Relaxed structures: Ge2Bi2Te5

A uniaxial stress strained Ge2Bi2Te5 along [010]. Positive strain is tensile. Indices refer to the conventional cell of the ordered crystal (Cm). The atoms and the rest of the lattice relaxed, so that the only stress is the imposed one.

Ge2Bi2Te5 (Cm), -1% uniaxial strain along [010], relaxed in PBEsol (VASP):
{"group": "Cm", "cell": {"a": 13.568, "b": 6.037, "c": 9.57, "beta": 134.52}, "sites": [["Bi", "2a", 0.1802, 0.5, 0.7911], ["Bi", "2a", 0.315, 0, 0.2089], ["Ge", "2a", 0.0835, 0, 0.3637], ["Ge", "2a", 0.4892, 0, 0.9827], ["Te", "2a", 0.0025, 0, 0.0085], ["Te", "2a", 0.1129, 0.5, 0.4055], ["Te", "2a", 0.2143, 0, 0.805], ["Te", "2a", 0.311, 0.5, 0.2246], ["Te", "2a", 0.3913, 0, 0.6101]]}

Ge2Bi2Te5 (Cm), -2% uniaxial strain along [010], relaxed in PBEsol (VASP):
{"group": "Cm", "cell": {"a": 13.592, "b": 5.976, "c": 9.576, "beta": 134.54}, "sites": [["Bi", "2a", 0.1784, 0.5, 0.7896], ["Bi", "2a", 0.314, 0, 0.2067], ["Ge", "2a", 0.0829, 0, 0.3639], ["Ge", "2a", 0.4907, 0, 0.9829], ["Te", "2a", 0.0027, 0, 0.0094], ["Te", "2a", 0.1129, 0.5, 0.4064], ["Te", "2a", 0.2166, 0, 0.8054], ["Te", "2a", 0.3113, 0.5, 0.2266], ["Te", "2a", 0.3905, 0, 0.6092]]}

Ge2Bi2Te5 (Cm), -3% uniaxial strain along [010], relaxed in PBEsol (VASP):
{"group": "Cm", "cell": {"a": 13.624, "b": 5.915, "c": 9.583, "beta": 134.57}, "sites": [["Bi", "2a", 0.1763, 0.5, 0.7881], ["Bi", "2a", 0.3127, 0, 0.2036], ["Ge", "2a", 0.0821, 0, 0.3642], ["Ge", "2a", 0.4925, 0, 0.983], ["Te", "2a", 0.003, 0, 0.0106], ["Te", "2a", 0.1127, 0.5, 0.4074], ["Te", "2a", 0.2192, 0, 0.8058], ["Te", "2a", 0.3119, 0.5, 0.2293], ["Te", "2a", 0.3896, 0, 0.6081]]}

Ge2Bi2Te5 (Cm), -3% uniaxial strain along [010], other dimensions held, relaxed in PBEsol (VASP):
{"group": "Cm", "cell": {"a": 13.551, "b": 5.915, "c": 9.565, "beta": 134.5}, "sites": [["Bi", "2a", 0.1776, 0.5, 0.7893], ["Bi", "2a", 0.3139, 0, 0.2049], ["Ge", "2a", 0.0827, 0, 0.3645], ["Ge", "2a", 0.4917, 0, 0.9825], ["Te", "2a", 0.0029, 0, 0.0102], ["Te", "2a", 0.1145, 0.5, 0.408], ["Te", "2a", 0.2167, 0, 0.8043], ["Te", "2a", 0.3108, 0.5, 0.2286], ["Te", "2a", 0.3891, 0, 0.6077]]}
